Relaxed structures: CdGeP2

A uniaxial stress strained CdGeP2 along [100]. Positive strain is tensile. The atoms and the rest of the lattice relaxed, so that the only stress is the imposed one.

CdGeP2 (I-42d), -1.5% uniaxial strain along [100], relaxed in r2SCAN (VASP):
{"group": "I2_12_12_1", "cell": {"a": 5.675, "b": 5.784, "c": 10.903}, "sites": [["Cd", "4c", 0, 0.25, 0.6242], ["Ge", "4c", 0, 0.25, 0.1254], ["P", "4a", 0.2173, 0.5, 0.25], ["P", "4b", 0.25, 0.0345, 0]]}

CdGeP2 (I-42d), -1.5% uniaxial strain along [100], relaxed in PBEsol (GPAW):
{"group": "I2_12_12_1", "cell": {"a": 5.627, "b": 5.739, "c": 10.935}, "sites": [["Cd", "4c", 0, 0.25, 0.6242], ["Ge", "4c", 0, 0.25, 0.1255], ["P", "4a", 0.2228, 0.5, 0.25], ["P", "4b", 0.25, 0.0292, 0]]}

CdGeP2 (I-42d), -0.75% uniaxial strain along [100], relaxed in r2SCAN (VASP):
{"group": "I2_12_12_1", "cell": {"a": 5.718, "b": 5.772, "c": 10.867}, "sites": [["Cd", "4c", 0, 0.25, 0.6246], ["Ge", "4c", 0, 0.25, 0.1252], ["P", "4a", 0.2167, 0.5, 0.25], ["P", "4b", 0.25, 0.0342, 0]]}

CdGeP2 (I-42d), -0.75% uniaxial strain along [100], relaxed in PBEsol (GPAW):
{"group": "I2_12_12_1", "cell": {"a": 5.67, "b": 5.726, "c": 10.901}, "sites": [["Cd", "4c", 0, 0.25, 0.6246], ["Ge", "4c", 0, 0.25, 0.1252], ["P", "4a", 0.2222, 0.5, 0.25], ["P", "4b", 0.25, 0.0288, 0]]}

CdGeP2 (I-42d), +0.75% uniaxial strain along [100], relaxed in r2SCAN (VASP):
{"group": "I2_12_12_1", "cell": {"a": 5.75, "b": 5.804, "c": 10.796}, "sites": [["Cd", "4c", 0, 0.25, 0.6246], ["Ge", "4c", 0, 0.25, 0.1252], ["P", "4a", 0.2163, 0, 0.25], ["P", "4b", 0.25, 0.4654, 0]]}

CdGeP2 (I-42d), +0.75% uniaxial strain along [100], relaxed in PBEsol (GPAW):
{"group": "I2_12_12_1", "cell": {"a": 5.701, "b": 5.756, "c": 10.833}, "sites": [["Cd", "4c", 0, 0.25, 0.6246], ["Ge", "4c", 0, 0.25, 0.1252], ["P", "4a", 0.2218, 0, 0.25], ["P", "4b", 0.25, 0.4708, 0]]}

CdGeP2 (I-42d), +1.5% uniaxial strain along [100], relaxed in r2SCAN (VASP):
{"group": "I2_12_12_1", "cell": {"a": 5.74, "b": 5.847, "c": 10.761}, "sites": [["Cd", "4c", 0, 0.25, 0.6242], ["Ge", "4c", 0, 0.25, 0.1254], ["P", "4a", 0.2165, 0, 0.25], ["P", "4b", 0.25, 0.4648, 0]]}

CdGeP2 (I-42d), +1.5% uniaxial strain along [100], relaxed in PBEsol (GPAW):
{"group": "I2_12_12_1", "cell": {"a": 5.689, "b": 5.799, "c": 10.8}, "sites": [["Cd", "4c", 0, 0.25, 0.6242], ["Ge", "4c", 0, 0.25, 0.1255], ["P", "4a", 0.2221, 0, 0.25], ["P", "4b", 0.25, 0.4702, 0]]}

CdGeP2 (I-42d), +1.5% uniaxial strain along [100], other dimensions held, relaxed in r2SCAN (VASP):
{"group": "I2_12_12_1", "cell": {"a": 5.761, "b": 5.847, "c": 10.832}, "sites": [["Cd", "4c", 0, 0.25, 0.6244], ["Ge", "4c", 0, 0.25, 0.1253], ["P", "4a", 0.2162, 0, 0.25], ["P", "4b", 0.25, 0.4649, 0]]}

CdGeP2 (I-42d), +1.5% uniaxial strain along [100], other dimensions held, relaxed in PBEsol (GPAW):
{"group": "I2_12_12_1", "cell": {"a": 5.713, "b": 5.799, "c": 10.867}, "sites": [["Cd", "4c", 0, 0.25, 0.6244], ["Ge", "4c", 0, 0.25, 0.1253], ["P", "4a", 0.2218, 0, 0.25], ["P", "4b", 0.25, 0.4703, 0]]}
